Computed properties of Re2S3Se (P3m1)

This crystal was built from Mo2S3Se (P3m1; itself made from MoS2 by substitution) by replacing Mo by Re.

The geometry is from PBE+D3(BJ) (our DFT code, 420 eV cutoff) under symmetry constraints. Values from rVV10 (VASP) follow a separate relaxation.

Computing times, on virtual CPUs of a shared Intel Xeon (Granite Rapids) server
Method | k-points | One run
PBE+D3(BJ) (our DFT code) | 13×13×3 | 54 s on 1 CPU
rVV10 (VASP) | 13×13×3 | not given
r2SCAN (our DFT code) | 13×13×3 | 33 s on 1 CPU
One run is the wall time to compute the 6-atom cell from scratch, at fixed geometry with those k-points, plus any analysis of its bands, orbitals and charges, which differs between methods.

A machine-learned potential finds that this structure, once disturbed, distorts and gains at least 62 meV per atom. The density of states is a broadened average over interpolated bands, and can be 20% or more from the value at the Fermi level itself. The formation energy's elemental references include the S8 molecule.

data_Re2S3Se
_symmetry_space_group_name_H-M 'P3m1'
_symmetry_Int_Tables_number 156
_cell_length_a 3.143
_cell_length_b 3.143
_cell_length_c 12.175
_cell_angle_alpha 90
_cell_angle_beta 90
_cell_angle_gamma 120
loop_
_atom_site_label
_atom_site_fract_x
_atom_site_fract_y
_atom_site_fract_z
S1 0 0 0.3774
S2 0.3333 0.6667 0.8843
S3 0 0 0.1204
Se1 0.3333 0.6667 0.6099
Re1 0.3333 0.6667 0.2473
Re2 0 0 0.7607

Property | PBE+D3(BJ) | rVV10
Formation energy (eV/atom) | −0.332 | −0.274
Volume per atom (Å³) | 17.36 | 19.04
Bulk modulus (GPa) | 50 | n/a
Density of states at E_F (states/eV per atom) | 0.86 | 0.97
Shear modulus (GPa) | 31 | n/a
Highest phonon at Γ (cm⁻¹) | 367 | n/a

It has no band gap in PBE+D3(BJ), and the states at the Fermi level are mainly Re d.

At 0 K, PBE+D3(BJ) finds no imaginary vibration at the zone centre.